Cs5Mn3O6 (I-42d)

The starting structure is that of Rb5Fe3O6 (I-42d), with Fe replaced by Mn, and Rb replaced by Cs.

VASP relaxed the atoms and the lattice in PBE+U, with PBE PAW potentials (O, Mn_pv, Cs_sv), a 520 eV cutoff, Gaussian smearing of 0.05 eV, U = 3.9 eV on Mn d and 4×4×4 k-points along the computed cell's own vectors. r2SCAN was run once at that geometry, with no U, from the same starting spins. The spins are collinear and spin–orbit coupling is left out, so no moment has an orbital part. An atom's moment is the part within a sphere round it, so the atoms' moments needn't add up to the cell's. In a test, such moments on V to Ni lay typically 0.2 to 0.4 μB from measured ordered moments. In a test, a search of spin orders like the one below ended with antiparallel spins for three in four known antiferromagnets, and with parallel ones for seven in eight ferromagnets.

Computing times, on virtual CPUs of a shared server
Method | k-points | Work | Runs | Total CPU time
PBE+U (VASP) | 4×4×4 | 1 cell of 28 atoms, relaxed | 9 | 21 h
r2SCAN (VASP) | 4×4×4 | 1 cell of 28 atoms, fixed geometry | 1 | 3 h
A total includes any relaxation, mostly from another method's geometry, and further runs for band edges, spin states, other properties or references, whose cells and meshes can differ.

A machine-learned potential finds that the relaxed structure, once disturbed, distorts and gains about 6 meV per atom or more. In a metal, r2SCAN tends to overstate moments. The PBE+U formation energy is against the pure elements, each relaxed by the same method but with no U on Mn. It includes the fitted corrections of Wang et al. (2021) that the Materials Project uses: −0.687 eV for each O and −1.668 eV for each Mn. In a test on known compounds, such values lay typically 0.05 eV per atom from measured enthalpies, and over 0.18 in one case of ten. It doesn't show whether the crystal is stable against other compounds.

Property | Method and value
Net spin moment of the 28-atom cell | PBE+U gives 28.00 μB, r2SCAN gives 28.01 μB
Formation energy | PBE+U gives −1.610 eV/atom
Volume | PBE+U gives 24.23 Å³ per atom

In PBE+U the state given has parallel spins, and no gap or one of under 0.1 eV. Its spins started with sizes of 5 μB on Mn. The crystal was first relaxed from a start with parallel spins, and two other patterns of signs were then tried at that geometry. The first state is the one given. The nearest other had antiparallel spins that don't cancel, with a net moment of 18.40 μB for this cell, and lay 23 meV per atom of Mn above it. An order that wasn't tried may lie lower. The relaxation kept the symmetry of the atoms and their starting spins. Any distortions of under 0.02 Å were then averaged out.

The crystal is tetragonal (I-42d). Its 28-atom cell in fractional coordinates:
a, b, c = 10.491, 10.491, 10.491 Å; α, β, γ = 129.03°, 129.03°, 74.97°
O 0.0977 0.5131 0.2556
O 0.6523 0.408 0.9154
O 0.2574 0.842 0.7444
O 0.4926 0.7369 0.0846
O 0.158 0.9023 0.4154
O 0.592 0.5074 0.2444
O 0.4869 0.7426 0.5846
O 0.2631 0.3477 0.7556
O 0.875 0.1602 0.7852
O 0.375 0.0898 0.2148
O 0.9102 0.125 0.2852
O 0.8398 0.625 0.7148
Mn 0.875 0.3738 0.9988
Mn 0.375 0.8762 0.0012
Mn 0.1238 0.125 0.4988
Mn 0.6262 0.625 0.5012
Mn 0.5 0.5 0
Mn 0.25 0.75 0.5
Cs 0 0 0
Cs 0.75 0.25 0.5
Cs 0.2354 0.2354 0
Cs 0.5146 0.0146 0.5
Cs 0.7646 0.7646 0
Cs 0.9854 0.4854 0.5
Cs 0.875 0.8241 0.4491
Cs 0.375 0.4259 0.5509
Cs 0.5741 0.125 0.9491
Cs 0.1759 0.625 0.0509

Spin moments in μB, in the same order of atoms:
PBE+U: 0.00 0.00 0.00 0.00 0.00 0.00 0.00 0.00 −0.01 −0.01 −0.01 −0.01 4.28 4.28 4.28 4.28 4.43 4.43 0.01 0.01 0.01 0.01 0.01 0.01 0.01 0.01 0.01 0.01
r2SCAN: 0.07 0.07 0.07 0.07 0.07 0.07 0.07 0.07 0.06 0.06 0.06 0.06 4.09 4.09 4.09 4.09 4.28 4.28 0.01 0.01 0.00 0.00 0.00 0.00 0.01 0.01 0.01 0.01